Monoclinic Zn3CdSe2S2 from first principles

This crystal was modelled from Zn2SeTe (Pmn21; itself made from ZnTe by substitution) by replacing Te by S, then replacing 25% of the Zn by Cd in an ordered pattern.

We optimised the atoms and lattice with plane-wave PBEsol in VASP, keeping the symmetry. We then ran the hybrid HSE06@PBE (GPAW) on the result. For comparison we relaxed it with the machine-learned potential PET-OMat-S.

Computing times, on virtual CPUs of a shared server
Method | k-points | One run
PBEsol (VASP) | 7×4×4 | not given
HSE06@PBE (GPAW) | 4×2×3 | 2.5 min on 2 CPUs
PET-OMat-S | n/a | under 1 s on 1 CPU
One run is the wall time to compute the 8-atom cell from scratch, at fixed geometry with those k-points, plus any analysis of its bands, orbitals and charges, which differs between methods.

The formation energy's elemental references include the S8 molecule.

data_Zn3CdSe2S2
_symmetry_space_group_name_H-M 'Pm'
_symmetry_Int_Tables_number 6
_cell_length_a 6.522
_cell_length_b 3.958
_cell_length_c 6.86
_cell_angle_alpha 90
_cell_angle_beta 90.22
_cell_angle_gamma 90
loop_
_atom_site_label
_atom_site_fract_x
_atom_site_fract_y
_atom_site_fract_z
Cd1 0.9859 0.5 0.0759
Zn1 0.5094 0.5 0.4107
Zn2 0.0087 0 0.5924
Zn3 0.4918 0 0.9208
Se1 0.1352 0.5 0.4284
Se2 0.6334 0 0.5867
S1 0.5997 0.5 0.0803
S2 0.136 0 0.9047

Band gap (eV): PBEsol gives 1.27, HSE06@PBE gives 2.40
Formation energy (eV/atom): PBEsol gives −0.683, PET-OMat-S gives −0.714
Volume per atom (Å³): PBEsol gives 22.14, PET-OMat-S gives 23.33
Bulk modulus (GPa): PET-OMat-S gives 57
Harmonic-mean electron mass (m_e): PBEsol gives 0.117
Harmonic-mean hole mass (m_e): PBEsol gives 0.29

In PBEsol the gap is direct; the valence edge is mainly Se p and S p; the conduction edge is mainly Zn s and S s.

At 0 K, PET-OMat-S finds no imaginary vibration in a supercell of 64 atoms. Its PBEsol energy of mixing from Zn2SeS and Cd2SeS in the Pmn21 structure is +9 meV/atom.